Relaxed structures: LaPd2SbP

In LaPd2SbP, one Pd atom in 12 (5-fold site) was replaced by Li, Cu or Ag. All runs used one cell of 30 atoms, in which the atoms and the lattice relaxed.

LaPd2SbP (Cmme), relaxed in r2SCAN:
{"group": "Cmme", "cell": {"a": 6.386, "b": 6.397, "c": 10.055}, "sites": [["La", "4g", 0, 0.25, 0.2723], ["P", "4b", 0.25, 0, 0.5], ["Pd", "4a", 0.25, 0, 0], ["Pd", "4g", 0, 0.25, 0.5943], ["Sb", "4g", 0, 0.25, 0.8593]]}

LaPd2SbP (Cmme), relaxed in PBEsol:
{"group": "Cmme", "cell": {"a": 6.305, "b": 6.315, "c": 9.984}, "sites": [["La", "4g", 0, 0.25, 0.2719], ["P", "4b", 0.25, 0, 0.5], ["Pd", "4a", 0.25, 0, 0], ["Pd", "4g", 0, 0.25, 0.5954], ["Sb", "4g", 0, 0.25, 0.8585]]}

LaPd2SbP (Cmme), relaxed in HSE06:
{"group": "Cmme", "cell": {"a": 6.35, "b": 6.36, "c": 10.038}, "sites": [["La", "4g", 0, 0.25, 0.2723], ["P", "4b", 0.25, 0, 0.5], ["Pd", "4a", 0.25, 0, 0], ["Pd", "4g", 0, 0.25, 0.5948], ["Sb", "4g", 0, 0.25, 0.8593]]}

Li substituting for Pd (5-fold site) in LaPd2SbP (Cmme), 1 in 12, relaxed in r2SCAN:
{"group": "Cmm2", "cell": {"a": 6.414, "b": 19.22, "c": 10.004}, "sites": [["La", "2a", 0, 0, 0.7305], ["La", "2b", 0, 0.5, 0.2721], ["La", "4e", 0, 0.1667, 0.2712], ["La", "4e", 0, 0.3341, 0.7279], ["Li", "2b", 0, 0.5, 0.5966], ["P", "4c", 0.25, 0.25, 0.4989], ["P", "8f", 0.2441, 0.0847, 0.4998], ["Pd", "2a", 0, 0, 0.4095], ["Pd", "4c", 0.25, 0.25, 0.9999], ["Pd", "4e", 0, 0.1677, 0.5921], ["Pd", "4e", 0, 0.3338, 0.406], ["Pd", "8f", 0.2461, 0.0833, 0.0004], ["Sb", "2a", 0, 0, 0.1422], ["Sb", "2b", 0, 0.5, 0.8591], ["Sb", "4e", 0, 0.1675, 0.8597], ["Sb", "4e", 0, 0.3341, 0.1388]]}

Li substituting for Pd (5-fold site) in LaPd2SbP (Cmme), 1 in 12, relaxed in PBEsol:
{"group": "Cmm2", "cell": {"a": 6.33, "b": 18.958, "c": 9.938}, "sites": [["La", "2a", 0, 0, 0.7302], ["La", "2b", 0, 0.5, 0.2718], ["La", "4e", 0, 0.1666, 0.2714], ["La", "4e", 0, 0.3339, 0.7282], ["Li", "2b", 0, 0.5, 0.5968], ["P", "4c", 0.25, 0.25, 0.4988], ["P", "8f", 0.2449, 0.0845, 0.5004], ["Pd", "2a", 0, 0, 0.408], ["Pd", "4c", 0.25, 0.25, 0.0004], ["Pd", "4e", 0, 0.1678, 0.5939], ["Pd", "4e", 0, 0.334, 0.4049], ["Pd", "8f", 0.2478, 0.0829, 0.9998], ["Sb", "2a", 0, 0, 0.1429], ["Sb", "2b", 0, 0.5, 0.8561], ["Sb", "4e", 0, 0.1673, 0.8592], ["Sb", "4e", 0, 0.3342, 0.1399]]}

Li substituting for Pd (5-fold site) in LaPd2SbP (Cmme), 1 in 12, relaxed in HSE06:
{"group": "Cmm2", "cell": {"a": 6.383, "b": 19.114, "c": 9.977}, "sites": [["La", "2a", 0, 0, 0.7316], ["La", "2b", 0, 0.5, 0.2712], ["La", "4e", 0, 0.1666, 0.2706], ["La", "4e", 0, 0.3341, 0.7279], ["Li", "2b", 0, 0.5, 0.5978], ["P", "4c", 0.25, 0.25, 0.4985], ["P", "8f", 0.2435, 0.0847, 0.5003], ["Pd", "2a", 0, 0, 0.4098], ["Pd", "4c", 0.25, 0.25, 0], ["Pd", "4e", 0, 0.1677, 0.5918], ["Pd", "4e", 0, 0.3337, 0.4056], ["Pd", "8f", 0.2457, 0.0834, 0.0004], ["Sb", "2a", 0, 0, 0.1421], ["Sb", "2b", 0, 0.5, 0.8597], ["Sb", "4e", 0, 0.1676, 0.86], ["Sb", "4e", 0, 0.3342, 0.1384]]}

Cu substituting for Pd (5-fold site) in LaPd2SbP (Cmme), 1 in 12, relaxed in r2SCAN:
{"group": "Cmm2", "cell": {"a": 6.394, "b": 19.181, "c": 9.997}, "sites": [["Cu", "2b", 0, 0.5, 0.5952], ["La", "2a", 0, 0, 0.7301], ["La", "2b", 0, 0.5, 0.2743], ["La", "4e", 0, 0.1668, 0.2702], ["La", "4e", 0, 0.3337, 0.728], ["P", "4c", 0.25, 0.25, 0.4995], ["P", "8f", 0.2475, 0.4179, 0.502], ["Pd", "2a", 0, 0, 0.4093], ["Pd", "4c", 0.25, 0.25, 0.0004], ["Pd", "4e", 0, 0.166, 0.5919], ["Pd", "4e", 0, 0.3337, 0.4067], ["Pd", "8f", 0.2487, 0.0827, 0.9987], ["Sb", "2a", 0, 0, 0.1415], ["Sb", "2b", 0, 0.5, 0.8551], ["Sb", "4e", 0, 0.1671, 0.8598], ["Sb", "4e", 0, 0.3341, 0.1393]]}

Cu substituting for Pd (5-fold site) in LaPd2SbP (Cmme), 1 in 12, relaxed in PBEsol:
{"group": "Cmm2", "cell": {"a": 6.313, "b": 18.926, "c": 9.928}, "sites": [["Cu", "2b", 0, 0.5, 0.5959], ["La", "2a", 0, 0, 0.7298], ["La", "2b", 0, 0.5, 0.2739], ["La", "4e", 0, 0.1668, 0.2703], ["La", "4e", 0, 0.3337, 0.7283], ["P", "4c", 0.25, 0.25, 0.4994], ["P", "8f", 0.2473, 0.4179, 0.5023], ["Pd", "2a", 0, 0, 0.4079], ["Pd", "4c", 0.25, 0.25, 0.0007], ["Pd", "4e", 0, 0.1662, 0.5934], ["Pd", "4e", 0, 0.3339, 0.4055], ["Pd", "8f", 0.2492, 0.0825, 0.9984], ["Sb", "2a", 0, 0, 0.1424], ["Sb", "2b", 0, 0.5, 0.8538], ["Sb", "4e", 0, 0.1671, 0.8591], ["Sb", "4e", 0, 0.3343, 0.1401]]}

Cu substituting for Pd (5-fold site) in LaPd2SbP (Cmme), 1 in 12, relaxed in HSE06:
{"group": "Cmm2", "cell": {"a": 6.369, "b": 19.067, "c": 9.977}, "sites": [["Cu", "2b", 0, 0.5, 0.5986], ["La", "2a", 0, 0, 0.731], ["La", "2b", 0, 0.5, 0.2745], ["La", "4e", 0, 0.1669, 0.2693], ["La", "4e", 0, 0.3339, 0.728], ["P", "4c", 0.25, 0.25, 0.4991], ["P", "8f", 0.2495, 0.4174, 0.5014], ["Pd", "2a", 0, 0, 0.4094], ["Pd", "4c", 0.25, 0.25, 0.9999], ["Pd", "4e", 0, 0.1662, 0.5917], ["Pd", "4e", 0, 0.3336, 0.406], ["Pd", "8f", 0.2471, 0.083, 0.9992], ["Sb", "2a", 0, 0, 0.1417], ["Sb", "2b", 0, 0.5, 0.8578], ["Sb", "4e", 0, 0.1673, 0.8597], ["Sb", "4e", 0, 0.3342, 0.1386]]}

Ag substituting for Pd (5-fold site) in LaPd2SbP (Cmme), 1 in 12, relaxed in r2SCAN:
{"group": "Cmm2", "cell": {"a": 6.433, "b": 19.29, "c": 10.025}, "sites": [["Ag", "2b", 0, 0.5, 0.6056], ["La", "2a", 0, 0, 0.7312], ["La", "2b", 0, 0.5, 0.2732], ["La", "4e", 0, 0.1676, 0.2681], ["La", "4e", 0, 0.3334, 0.7277], ["P", "4c", 0.25, 0.25, 0.4982], ["P", "8f", 0.2418, 0.0859, 0.497], ["Pd", "2a", 0, 0, 0.4085], ["Pd", "4c", 0.25, 0.25, 0.9983], ["Pd", "4e", 0, 0.1681, 0.5916], ["Pd", "4e", 0, 0.3331, 0.4053], ["Pd", "8f", 0.2418, 0.0849, 0.0019], ["Sb", "2a", 0, 0, 0.1418], ["Sb", "2b", 0, 0.5, 0.8729], ["Sb", "4e", 0, 0.1677, 0.8582], ["Sb", "4e", 0, 0.3337, 0.1383]]}

Ag substituting for Pd (5-fold site) in LaPd2SbP (Cmme), 1 in 12, relaxed in PBEsol:
{"group": "Cmm2", "cell": {"a": 6.351, "b": 19.034, "c": 9.952}, "sites": [["Ag", "2b", 0, 0.5, 0.6047], ["La", "2a", 0, 0, 0.7309], ["La", "2b", 0, 0.5, 0.2727], ["La", "4e", 0, 0.1675, 0.2682], ["La", "4e", 0, 0.3334, 0.7283], ["P", "4c", 0.25, 0.25, 0.4982], ["P", "8f", 0.2424, 0.0858, 0.4972], ["Pd", "2a", 0, 0, 0.4069], ["Pd", "4c", 0.25, 0.25, 0.9989], ["Pd", "4e", 0, 0.1682, 0.5933], ["Pd", "4e", 0, 0.3332, 0.4043], ["Pd", "8f", 0.243, 0.0847, 0.0016], ["Sb", "2a", 0, 0, 0.1422], ["Sb", "2b", 0, 0.5, 0.871], ["Sb", "4e", 0, 0.1677, 0.8577], ["Sb", "4e", 0, 0.3337, 0.1393]]}

Ag substituting for Pd (5-fold site) in LaPd2SbP (Cmme), 1 in 12, relaxed in HSE06:
{"group": "Cmm2", "cell": {"a": 6.406, "b": 19.17, "c": 10.003}, "sites": [["Ag", "2b", 0, 0.5, 0.3934], ["La", "2a", 0, 0, 0.2678], ["La", "2b", 0, 0.5, 0.7272], ["La", "4e", 0, 0.1676, 0.7324], ["La", "4e", 0, 0.3333, 0.272], ["P", "4c", 0.25, 0.25, 0.5019], ["P", "8f", 0.2406, 0.0862, 0.5032], ["Pd", "2a", 0, 0, 0.5915], ["Pd", "4c", 0.25, 0.25, 0.0019], ["Pd", "4e", 0, 0.1682, 0.4082], ["Pd", "4e", 0, 0.3329, 0.5953], ["Pd", "8f", 0.2416, 0.0847, 0.9979], ["Sb", "2a", 0, 0, 0.8582], ["Sb", "2b", 0, 0.5, 0.1265], ["Sb", "4e", 0, 0.1677, 0.1413], ["Sb", "4e", 0, 0.3338, 0.8623]]}
